Relaxed structures: HfTe2

In HfTe2, one Te atom in 18 was replaced by As, Se or Br. All runs used one cell of 27 atoms, in which the atoms and the lattice relaxed.

HfTe2 (P-3m1), relaxed in rVV10 (VASP):
{"group": "P-3m1", "cell": {"a": 4.018, "c": 6.778}, "sites": [["Hf", "1a", 0, 0, 0], ["Te", "2d", "1/3", "2/3", 0.2624]]}

HfTe2 (P-3m1), relaxed in LDA+SOC (our DFT code):
{"group": "P-3m1", "cell": {"a": 3.83, "c": 6.509}, "sites": [["Hf", "1a", 0, 0, 0], ["Te", "2d", "1/3", "2/3", 0.2728]]}

HfTe2 (P-3m1), relaxed in rev-vdW-DF2 (CP2K):
{"group": "P-3m1", "cell": {"a": 3.969, "c": 6.792}, "sites": [["Hf", "1a", 0, 0, 0], ["Te", "2d", "1/3", "2/3", 0.2612]]}

As substituting for Te in HfTe2 (P-3m1), 1 in 18, relaxed in r2SCAN+D3(BJ) (our DFT code):
{"group": "R3m", "cell": {"a": 11.87, "c": 20.089}, "sites": [["As", "3a", 0, 0, 0.8534], ["Hf", "9b", 0.2109, 0.1055, 0.7809], ["Hf", "9b", 0.2218, 0.4436, 0.7782], ["Hf", "9b", 0.2222, 0.4444, 0.1106], ["Te", "3a", 0, 0, 0.1984], ["Te", "3a", 0, 0, 0.5314], ["Te", "9b", 0.1076, 0.5538, 0.0256], ["Te", "9b", 0.1093, 0.5547, 0.3568], ["Te", "9b", 0.1107, 0.2214, 0.0239], ["Te", "18c", 0.0001, 0.3329, 0.8648]]}

As substituting for Te in HfTe2 (P-3m1), 1 in 18, relaxed in rVV10 (VASP):
{"group": "R3m", "cell": {"a": 12.033, "c": 20.134}, "sites": [["As", "3a", 0, 0, 0.189], ["Hf", "9b", 0.2104, 0.1052, 0.1147], ["Hf", "9b", 0.2217, 0.4435, 0.1115], ["Hf", "9b", 0.2222, 0.1111, 0.7769], ["Te", "3a", 0, 0, 0.533], ["Te", "3a", 0, 0, 0.8657], ["Te", "9b", 0.1072, 0.5536, 0.3576], ["Te", "9b", 0.1096, 0.5548, 0.689], ["Te", "9b", 0.1105, 0.2211, 0.3558], ["Te", "18c", 0.0001, 0.333, 0.1994]]}

As substituting for Te in HfTe2 (P-3m1), 1 in 18, relaxed in LDA+SOC (our DFT code):
{"group": "R3m", "cell": {"a": 11.482, "c": 19.39}, "sites": [["As", "3a", 0, 0, 0.1918], ["Hf", "9b", 0.2122, 0.1061, 0.1139], ["Hf", "9b", 0.2217, 0.4435, 0.4442], ["Hf", "9b", 0.2221, 0.4442, 0.1113], ["Te", "3a", 0, 0, 0.5363], ["Te", "3a", 0, 0, 0.8689], ["Te", "9b", 0.1075, 0.5538, 0.3548], ["Te", "9b", 0.1097, 0.5548, 0.6858], ["Te", "9b", 0.1105, 0.221, 0.3525], ["Te", "18c", 0.0003, 0.3328, 0.2026]]}

As substituting for Te in HfTe2 (P-3m1), 1 in 18, relaxed in HSE06+D3(BJ) (our DFT code):
{"group": "R3m", "cell": {"a": 11.62, "c": 19.185}, "sites": [["As", "3a", 0, 0, 0.8601], ["Hf", "9b", 0.2114, 0.1057, 0.7811], ["Hf", "9b", 0.2219, 0.4438, 0.1104], ["Hf", "9b", 0.222, 0.444, 0.7779], ["Te", "3a", 0, 0, 0.2036], ["Te", "3a", 0, 0, 0.5358], ["Te", "9b", 0.1071, 0.5535, 0.0207], ["Te", "9b", 0.1099, 0.5549, 0.3521], ["Te", "9b", 0.1103, 0.2206, 0.0184], ["Te", "18c", 0.0001, 0.3337, 0.5364]]}

As substituting for Te in HfTe2 (P-3m1), 1 in 18, relaxed in rev-vdW-DF2 (CP2K):
{"group": "R3m", "cell": {"a": 11.879, "c": 20.21}, "sites": [["As", "3a", 0, 0, 0.8549], ["Hf", "9b", 0.211, 0.1055, 0.781], ["Hf", "9b", 0.2216, 0.4432, 0.7781], ["Hf", "9b", 0.2222, 0.4444, 0.1105], ["Te", "3a", 0, 0, 0.199], ["Te", "3a", 0, 0, 0.5321], ["Te", "9b", 0.1076, 0.5538, 0.0247], ["Te", "9b", 0.1097, 0.5548, 0.356], ["Te", "9b", 0.1106, 0.2212, 0.023], ["Te", "18c", 0.0001, 0.3329, 0.8656]]}

Se substituting for Te in HfTe2 (P-3m1), 1 in 18, relaxed in r2SCAN+D3(BJ) (our DFT code):
{"group": "R3m", "cell": {"a": 11.884, "c": 20.262}, "sites": [["Hf", "9b", 0.2174, 0.1087, 0.1122], ["Hf", "9b", 0.222, 0.4441, 0.1117], ["Hf", "9b", 0.2221, 0.4443, 0.4448], ["Se", "3a", 0, 0, 0.1842], ["Te", "3a", 0, 0, 0.5313], ["Te", "3a", 0, 0, 0.8644], ["Te", "9b", 0.1095, 0.5548, 0.3592], ["Te", "9b", 0.1101, 0.555, 0.6912], ["Te", "9b", 0.1109, 0.2218, 0.3586], ["Te", "18c", 0.0016, 0.3346, 0.8644]]}

Se substituting for Te in HfTe2 (P-3m1), 1 in 18, relaxed in rVV10 (VASP):
{"group": "R3m", "cell": {"a": 12.018, "c": 20.305}, "sites": [["Hf", "9b", 0.2171, 0.1086, 0.7792], ["Hf", "9b", 0.222, 0.4441, 0.7784], ["Hf", "9b", 0.2221, 0.4442, 0.1112], ["Se", "3a", 0, 0, 0.8529], ["Te", "3a", 0, 0, 0.1995], ["Te", "3a", 0, 0, 0.5324], ["Te", "9b", 0.1093, 0.5546, 0.0244], ["Te", "9b", 0.1103, 0.5551, 0.3565], ["Te", "9b", 0.1108, 0.2215, 0.0235], ["Te", "18c", 0.0014, 0.3344, 0.5326]]}

Se substituting for Te in HfTe2 (P-3m1), 1 in 18, relaxed in LDA+SOC (our DFT code):
{"group": "R3m", "cell": {"a": 11.457, "c": 19.5}, "sites": [["Hf", "9b", 0.217, 0.1085, 0.779], ["Hf", "9b", 0.2219, 0.4439, 0.1114], ["Hf", "9b", 0.2221, 0.4441, 0.7783], ["Se", "3a", 0, 0, 0.8565], ["Te", "3a", 0, 0, 0.203], ["Te", "3a", 0, 0, 0.5359], ["Te", "9b", 0.1094, 0.5547, 0.021], ["Te", "9b", 0.1102, 0.5551, 0.3529], ["Te", "9b", 0.1108, 0.2216, 0.0201], ["Te", "18c", 0.0013, 0.3344, 0.536]]}

Se substituting for Te in HfTe2 (P-3m1), 1 in 18, relaxed in HSE06+D3(BJ) (our DFT code):
{"group": "R3m", "cell": {"a": 11.633, "c": 19.332}, "sites": [["Hf", "9b", 0.2176, 0.1088, 0.7793], ["Hf", "9b", 0.222, 0.444, 0.1111], ["Hf", "9b", 0.2221, 0.4442, 0.7783], ["Se", "3a", 0, 0, 0.8569], ["Te", "3a", 0, 0, 0.2031], ["Te", "3a", 0, 0, 0.5358], ["Te", "9b", 0.1092, 0.5546, 0.0208], ["Te", "9b", 0.1106, 0.5553, 0.3531], ["Te", "9b", 0.1106, 0.2213, 0.0198], ["Te", "18c", 0.001, 0.3342, 0.5362]]}

Se substituting for Te in HfTe2 (P-3m1), 1 in 18, relaxed in rev-vdW-DF2 (CP2K):
{"group": "R3m", "cell": {"a": 11.87, "c": 20.353}, "sites": [["Hf", "9b", 0.2171, 0.1086, 0.7791], ["Hf", "9b", 0.2221, 0.4442, 0.7784], ["Hf", "9b", 0.2222, 0.4444, 0.1113], ["Se", "3a", 0, 0, 0.8524], ["Te", "3a", 0, 0, 0.1991], ["Te", "3a", 0, 0, 0.5322], ["Te", "9b", 0.1094, 0.5547, 0.0248], ["Te", "9b", 0.1103, 0.5551, 0.3569], ["Te", "9b", 0.1108, 0.2216, 0.024], ["Te", "18c", 0.0014, 0.3344, 0.5322]]}

Br substituting for Te in HfTe2 (P-3m1), 1 in 18, relaxed in r2SCAN+D3(BJ) (our DFT code):
{"group": "R3m", "cell": {"a": 11.88, "c": 20.316}, "sites": [["Br", "3a", 0, 0, 0.8527], ["Hf", "9b", 0.2181, 0.4363, 0.4422], ["Hf", "9b", 0.2217, 0.4434, 0.1131], ["Hf", "9b", 0.2222, 0.4444, 0.7783], ["Te", "3a", 0, 0, 0.1976], ["Te", "3a", 0, 0, 0.5316], ["Te", "9b", 0.1098, 0.2196, 0.3582], ["Te", "9b", 0.1105, 0.2211, 0.6925], ["Te", "9b", 0.1109, 0.5555, 0.6924], ["Te", "18c", 0.0026, 0.3354, 0.5314]]}

Br substituting for Te in HfTe2 (P-3m1), 1 in 18, relaxed in rVV10 (VASP):
{"group": "R3m", "cell": {"a": 12.026, "c": 20.362}, "sites": [["Br", "3a", 0, 0, 0.1875], ["Hf", "9b", 0.2179, 0.4358, 0.7755], ["Hf", "9b", 0.2216, 0.4432, 0.4465], ["Hf", "9b", 0.2222, 0.4444, 0.1115], ["Te", "3a", 0, 0, 0.5323], ["Te", "3a", 0, 0, 0.8663], ["Te", "9b", 0.1098, 0.2195, 0.6901], ["Te", "9b", 0.1105, 0.221, 0.0245], ["Te", "9b", 0.1111, 0.5555, 0.0242], ["Te", "18c", 0.0025, 0.3354, 0.8662]]}

Br substituting for Te in HfTe2 (P-3m1), 1 in 18, relaxed in LDA+SOC (our DFT code):
{"group": "R3m", "cell": {"a": 11.46, "c": 19.6}, "sites": [["Br", "3a", 0, 0, 0.8568], ["Hf", "9b", 0.2196, 0.4391, 0.4431], ["Hf", "9b", 0.2217, 0.4435, 0.7787], ["Hf", "9b", 0.2222, 0.4444, 0.1121], ["Te", "3a", 0, 0, 0.2024], ["Te", "3a", 0, 0, 0.5362], ["Te", "9b", 0.1103, 0.2207, 0.3535], ["Te", "9b", 0.1108, 0.2216, 0.6875], ["Te", "9b", 0.111, 0.2219, 0.0212], ["Te", "18c", 0.0019, 0.3345, 0.5361]]}

Br substituting for Te in HfTe2 (P-3m1), 1 in 18, relaxed in HSE06+D3(BJ) (our DFT code):
{"group": "R3m", "cell": {"a": 11.624, "c": 19.416}, "sites": [["Br", "3a", 0, 0, 0.8579], ["Hf", "9b", 0.2188, 0.4376, 0.4429], ["Hf", "9b", 0.2219, 0.4437, 0.1124], ["Hf", "9b", 0.222, 0.4441, 0.7784], ["Te", "3a", 0, 0, 0.2026], ["Te", "3a", 0, 0, 0.5362], ["Te", "9b", 0.1102, 0.2204, 0.3531], ["Te", "9b", 0.1104, 0.2208, 0.6876], ["Te", "9b", 0.111, 0.222, 0.0206], ["Te", "18c", 0.002, 0.3348, 0.5364]]}

Br substituting for Te in HfTe2 (P-3m1), 1 in 18, relaxed in rev-vdW-DF2 (CP2K):
{"group": "R3m", "cell": {"a": 11.881, "c": 20.396}, "sites": [["Br", "3a", 0, 0, 0.1866], ["Hf", "9b", 0.2182, 0.4364, 0.7755], ["Hf", "9b", 0.2216, 0.4433, 0.4465], ["Hf", "9b", 0.2221, 0.4443, 0.1116], ["Te", "3a", 0, 0, 0.5319], ["Te", "3a", 0, 0, 0.866], ["Te", "9b", 0.1098, 0.2195, 0.6906], ["Te", "9b", 0.1106, 0.2211, 0.0247], ["Te", "9b", 0.1111, 0.5555, 0.0247], ["Te", "18c", 0.0026, 0.3355, 0.8658]]}
